Crystal record: CdHg2ZnS4 (Cm)

The starting structure is that of CdS (F-43m), with 1/2 of the Cd replaced by Hg and 1/4 of the Cd replaced by Zn in one ordered arrangement.

Structure relaxed by PBE in the program VASP. Also run on that structure: the hybrid HSE06@PBE (GPAW). Relaxed separately: the machine-learned potential MACE-MPA-0.

Computing times, on virtual CPUs of a shared server
Method | k-points | One run
PBE (VASP) | 6×6×3 | not given
HSE06@PBE (GPAW) | 3×3×2 | 7 min on 2 CPUs
MACE-MPA-0 | n/a | under 1 s on 1 CPU
One run is the wall time to compute the 8-atom cell from scratch, at fixed geometry with those k-points, plus any analysis of its bands, orbitals and charges, which differs between methods.

Spin-orbit coupling is left out of the properties listed below, though the crystal holds Hg. The formation energy's elemental references include the S8 molecule.

The crystal is monoclinic (Cm). Its primitive cell in extended XYZ format, in Å:
8
Lattice="6.858 -2.0581 0.0186 6.858 2.0581 0.0186 -1.2278 0 7.0554" pbc="T T T"
S 8.75 0 3.837
S 2.599 0 0.608
S 12.294 0 2.215
S 5.044 0 5.75
Zn 9.974 0 1.799
Cd 6.207 0 3.488
Hg 0.077 0 0.07
Hg 2.5 0 5.303

Zn has 4 S at 2.36 to 2.42 Å; Cd has 4 S at 2.54 to 2.57 Å; Hg has 4 S at 2.57 to 2.62 Å.

Property | PBE | HSE06@PBE | MACE-MPA-0
Band gap (eV) | 0.31 | 1.22 | n/a
Formation energy (eV/atom) | −0.404 | n/a | −0.417
Volume per atom (Å³) | 24.91 | n/a | 25.00
Bulk modulus (GPa) | 55 | n/a | 52
Harmonic-mean electron mass (m_e) | 0.049 | n/a | n/a
Harmonic-mean hole mass (m_e) | 0.13 | n/a | n/a
Shear modulus (GPa) | 19 | n/a | 18
Highest TO phonon at Γ (cm⁻¹) | 294 | n/a | 287

In PBE the gap is direct; the valence edge is mainly S p; the conduction edge is mainly S s and Hg s. In GPAW, PBE gives a formation energy of −0.449 eV/atom. The force field Stillinger-Weber disagrees on the highest TO phonon at Γ, giving 423 cm⁻¹.

At 0 K, PBE finds no imaginary vibration at the zone centre.